Crystal record: V6Ni16GeSi6 (Fm-3m)

The starting structure is that of Ta6Ni16Ge7 (Fm-3m), with Ta replaced by V, and the Ge on one of its sites replaced by Si.

Method
VASP relaxed the atoms and the lattice in PBE, with PBE PAW potentials (Si, V_pv, Ni_pv, Ge_d), a 520 eV cutoff, Gaussian smearing of 0.1 eV and 4×4×4 k-points along the computed cell's own vectors. The spins are collinear and spin–orbit coupling is left out, so no moment has an orbital part. An atom's moment is the part within a sphere round it, so the atoms' moments needn't add up to the cell's. In a test, such moments on V to Ni lay typically 0.2 to 0.4 μB from measured ordered moments. In a test, a search of spin orders like the one below ended with antiparallel spins for three in four known antiferromagnets, and with parallel ones for seven in eight ferromagnets.

Computing times, on virtual CPUs of a shared server
Method | k-points | Work | Runs | Total CPU time
PBE (VASP) | 4×4×4 | 1 cell of 29 atoms, relaxed | 4 | 5.3 h
A total includes any relaxation, mostly from another method's geometry, and further runs for band edges, spin states, other properties or references, whose cells and meshes can differ.

The PBE formation energy is against the pure elements, each relaxed by the same method, and has no fitted corrections. In a test on known compounds, such values lay typically 0.05 eV per atom from measured enthalpies, and over 0.18 in one case of ten. It doesn't show whether the crystal is stable against other compounds.

Structure
The crystal is cubic (Fm-3m). Its 29-atom cell in JSON:
{"lattice_angstrom": [[0.0, 5.5404, 5.5404], [5.5404, 0.0, 5.5404], [5.5404, 5.5404, 0.0]], "species": ["Si", "Si", "Si", "Si", "Si", "Si", "V", "V", "V", "V", "V", "V", "Ni", "Ni", "Ni", "Ni", "Ni", "Ni", "Ni", "Ni", "Ni", "Ni", "Ni", "Ni", "Ni", "Ni", "Ni", "Ni", "Ge"], "fractional": [[0.5, 0.0, 0.5], [0.5, 0.5, 0.0], [0.0, 0.0, 0.5], [0.0, 0.5, 0.0], [0.0, 0.5, 0.5], [0.5, 0.0, 0.0], [0.186, 0.814, 0.814], [0.814, 0.814, 0.186], [0.814, 0.186, 0.186], [0.186, 0.186, 0.814], [0.814, 0.186, 0.814], [0.186, 0.814, 0.186], [0.619, 0.619, 0.1431], [0.166, 0.502, 0.166], [0.8569, 0.381, 0.381], [0.498, 0.834, 0.834], [0.502, 0.166, 0.166], [0.834, 0.834, 0.498], [0.166, 0.166, 0.502], [0.1431, 0.619, 0.619], [0.166, 0.166, 0.166], [0.381, 0.381, 0.8569], [0.619, 0.619, 0.619], [0.381, 0.8569, 0.381], [0.381, 0.381, 0.381], [0.834, 0.834, 0.834], [0.619, 0.1431, 0.619], [0.834, 0.498, 0.834], [0.5, 0.5, 0.5]]}

Spin moments in μB, in the same order of atoms:
PBE: −0.02 −0.02 −0.02 −0.02 −0.02 −0.02 0.98 0.98 0.98 0.98 0.98 0.98 0.03 0.17 0.03 0.17 0.17 0.17 0.17 0.03 0.17 0.03 0.03 0.03 0.03 0.17 0.03 0.17 −0.01

Results
Net spin moment of the 29-atom cell: PBE gives 7.86 μB
Formation energy: PBE gives −0.429 eV/atom
Volume: PBE gives 11.73 Å³ per atom

In PBE the state given has parallel spins, and no gap or one of under 0.1 eV. Its spins started with sizes of 2.5 μB on V and 1.5 μB on Ni. The crystal was first relaxed from a start with parallel spins, and two other patterns of signs were then tried at that geometry. The first state is the one given. The nearest other had antiparallel spins that don't cancel, with a net moment of 5.61 μB for this cell, and lay 12 meV per atom of V above it. An order that wasn't tried may lie lower. The relaxation kept the symmetry of the atoms and their starting spins. Any distortions of under 0.02 Å were then averaged out.